Relaxed structures: ZnS

The crystal structure of ZnS was changed from P3m1 to zinc blende, R3m or P63mc. The composition was held, and the atoms and the lattice relaxed within each structure's symmetry.

ZnS (P3m1), relaxed in PBEsol (Quantum ESPRESSO):
{"group": "P3m1", "cell": {"a": 3.782, "c": 43.292}, "sites": [["S", "1a", 0, 0, 0.1963], ["S", "1a", 0, 0, 0.482], ["S", "1a", 0, 0, 0.625], ["S", "1a", 0, 0, 0.9109], ["S", "1b", "1/3", "2/3", 0.0537], ["S", "1b", "1/3", "2/3", 0.2676], ["S", "1b", "1/3", "2/3", 0.4106], ["S", "1b", "1/3", "2/3", 0.6964], ["S", "1b", "1/3", "2/3", 0.8395], ["S", "1c", "2/3", "1/3", 0.125], ["S", "1c", "2/3", "1/3", 0.3391], ["S", "1c", "2/3", "1/3", 0.5536], ["S", "1c", "2/3", "1/3", 0.768], ["S", "1c", "2/3", "1/3", 0.9822], ["Zn", "1a", 0, 0, 0.1428], ["Zn", "1a", 0, 0, 0.4284], ["Zn", "1a", 0, 0, 0.5715], ["Zn", "1a", 0, 0, 0.8574], ["Zn", "1b", "1/3", "2/3", 0.0002], ["Zn", "1b", "1/3", "2/3", 0.2141], ["Zn", "1b", "1/3", "2/3", 0.357], ["Zn", "1b", "1/3", "2/3", 0.6428], ["Zn", "1b", "1/3", "2/3", 0.786], ["Zn", "1c", "2/3", "1/3", 0.0715], ["Zn", "1c", "2/3", "1/3", 0.2855], ["Zn", "1c", "2/3", "1/3", 0.4999], ["Zn", "1c", "2/3", "1/3", 0.7144], ["Zn", "1c", "2/3", "1/3", 0.9288]]}
